Relaxed structures: Cu2ZnHfS4

A uniaxial stress strained Cu2ZnHfS4 along [110]. Positive strain is tensile. The atoms and the rest of the lattice relaxed, so that the only stress is the imposed one.

Cu2ZnHfS4 (I-4), -1% uniaxial strain along [110], relaxed in PBEsol (VASP):
{"group": "C2", "cell": {"a": 7.47, "b": 10.878, "c": 5.312, "beta": 134.67}, "sites": [["Cu", "2a", 0, 0.0004, 0], ["Cu", "2b", 0, 0.7507, 0.5], ["Hf", "2a", 0, 0.5009, 0], ["S", "4c", 0.2375, 0.8711, 0.9937], ["S", "4c", 0.2433, 0.1277, 0.4803], ["Zn", "2b", 0, 0.2506, 0.5]]}

Cu2ZnHfS4 (I-4), +1% uniaxial strain along [110], relaxed in PBEsol (VASP):
{"group": "C2", "cell": {"a": 7.534, "b": 10.748, "c": 5.358, "beta": 134.67}, "sites": [["Cu", "2a", 0, 0.9996, 0], ["Cu", "2b", 0, 0.2493, 0.5], ["Hf", "2a", 0, 0.4991, 0], ["S", "4c", 0.2379, 0.1288, 0.994], ["S", "4c", 0.2435, 0.8725, 0.4808], ["Zn", "2b", 0, 0.7495, 0.5]]}

Cu2ZnHfS4 (I-4), +2% uniaxial strain along [110], relaxed in PBEsol (VASP):
{"group": "C2", "cell": {"a": 7.523, "b": 10.681, "c": 5.38, "beta": 134.34}, "sites": [["Cu", "2a", 0, 0.9992, 0], ["Cu", "2b", 0, 0.2487, 0.5], ["Hf", "2a", 0, 0.4982, 0], ["S", "4c", 0.2383, 0.1294, 0.9941], ["S", "4c", 0.2434, 0.8732, 0.4806], ["Zn", "2b", 0, 0.7489, 0.5]]}

Cu2ZnHfS4 (I-4), +2% uniaxial strain along [110], other dimensions held, relaxed in PBEsol (VASP):
{"group": "C2", "cell": {"a": 7.545, "b": 10.815, "c": 5.389, "beta": 134.43}, "sites": [["Cu", "2a", 0, 0.9993, 0], ["Cu", "2b", 0, 0.2489, 0.5], ["Hf", "2a", 0, 0.4985, 0], ["S", "4c", 0.2389, 0.1289, 0.9942], ["S", "4c", 0.244, 0.8732, 0.4821], ["Zn", "2b", 0, 0.7491, 0.5]]}
